Crystal record: CGe2Si7 (R3m)

CGe2Si7 was built from SnGe2Si7 (R3m; itself made from Si by substitution) by replacing Sn by C.

Method
Structure relaxed by PBEsol in the program VASP. Relaxed separately: the machine-learned potential PET-OMat-S.

Computing times, on virtual CPUs of a shared server
Method | k-points | One run
PBEsol (VASP) | 9×9×9 | 3.2 min on 4 CPUs
LAK (VASP) | 9×9×9 | 10 min on 6 CPUs
PET-OMat-S | n/a | under 1 s on 1 CPU
One run is the wall time to compute the 10-atom cell from scratch, at fixed geometry with those k-points, plus any analysis of its bands, orbitals and charges, which differs between methods.

The density of states is a broadened average over interpolated bands, and can be 20% or more from the value at the Fermi level itself. The orbitals' densities at the program's own Fermi level add up to more than the PBEsol density of states. Two such values in three are over 10% too low, and some by half. The formation energy's elemental references include diamond-cubic C.

Structure
data_CGe2Si7
_symmetry_space_group_name_H-M 'R3m'
_symmetry_Int_Tables_number 160
_cell_length_a 3.732
_cell_length_b 3.732
_cell_length_c 46.084
_cell_angle_alpha 90
_cell_angle_beta 90
_cell_angle_gamma 120
loop_
_atom_site_label
_atom_site_fract_x
_atom_site_fract_y
_atom_site_fract_z
Si1 0 0 0.9556
Si2 0 0 0.3075
Si3 0 0 0.5511
Si4 0 0 0.5005
Si5 0 0 0.7447
Si6 0 0 0.096
Si7 0 0 0.6939
Ge1 0 0 0.9039
Ge2 0 0 0.1479
C1 0 0 0.3489

Stability
At 0 K, PET-OMat-S finds no imaginary vibration in a supercell of 40 atoms. In PBEsol it is unstable against its elements.

Properties
Property | PBEsol | PET-OMat-S
Formation energy (eV/atom) | 0.213 | 0.210
Volume per atom (Å³) | 18.53 | 18.91
Bulk modulus (GPa) | n/a | 87
Density of states at E_F (states/eV per atom) | 0.09 | n/a

It has no band gap in PBEsol, and the states at the Fermi level are mainly Si p and Ge p.